Relaxed structures: LaRuSi

One point defect at a time was put into LaRuSi: La vacancy; Si interstitial. The perfect cell has 24 atoms. Its lattice was held, and the atoms relaxed.

LaRuSi (P4/nmm), relaxed in PBE (VASP):
{"group": "P4/nmm", "origin": 2, "cell": {"a": 4.255, "c": 7.154}, "sites": [["La", "2c", 0.25, 0.25, 0.6837], ["Ru", "2a", 0.25, 0.75, 0], ["Si", "2c", 0.25, 0.25, 0.1665]]}

A neutral La vacancy in LaRuSi (P4/nmm), 24-atom cell, relaxed in PBE (VASP):
{"group": "I4mm", "cell": {"a": 8.509, "c": 14.307}, "sites": [["La", "2a", 0, 0, 0.9094], ["La", "4b", 0, 0.5, 0.4045], ["La", "8c", 0.2471, 0.2471, 0.5918], ["Ru", "8d", 0, 0.2466, 0.2516], ["Ru", "8d", 0, 0.2488, 0.7495], ["Si", "2a", 0, 0, 0.1691], ["Si", "2a", 0, 0, 0.6669], ["Si", "4b", 0, 0.5, 0.1683], ["Si", "8c", 0.2499, 0.2499, 0.8324]]}

A neutral Si interstitial in LaRuSi (P4/nmm), 24-atom cell, relaxed in PBE (VASP):
25
Lattice="0 8.5092 0 -8.5092 0 0 4.2546 4.2546 7.1537" pbc="T T T"
Ru -6.281 2.134 0.03
Ru -2.058 2.134 0.03
Ru -6.281 6.375 0.03
Ru -2.058 6.375 0.03
Ru 0.085 4.255 0.148
Ru -8.424 8.509 0.139
Si -6.225 4.255 1.227
Si -2.115 4.255 1.227
Si -6.234 8.509 1.185
Si -2.105 8.509 1.185
La -4.17 2.084 2.217
La -4.17 6.425 2.217
La 0.085 2.157 2.321
La 0.085 6.352 2.321
Si 0.085 4.255 4.51
La -2.561 4.255 4.843
La 2.731 4.255 4.843
La -2.086 8.509 4.898
La 2.257 8.509 4.898
Si 0.085 6.38 5.9
Si 0.085 10.639 5.9
Si -4.17 6.463 6.117
Si -4.17 10.556 6.117
Ru 0.085 4.255 7.014
Ru 0.085 8.509 7.079
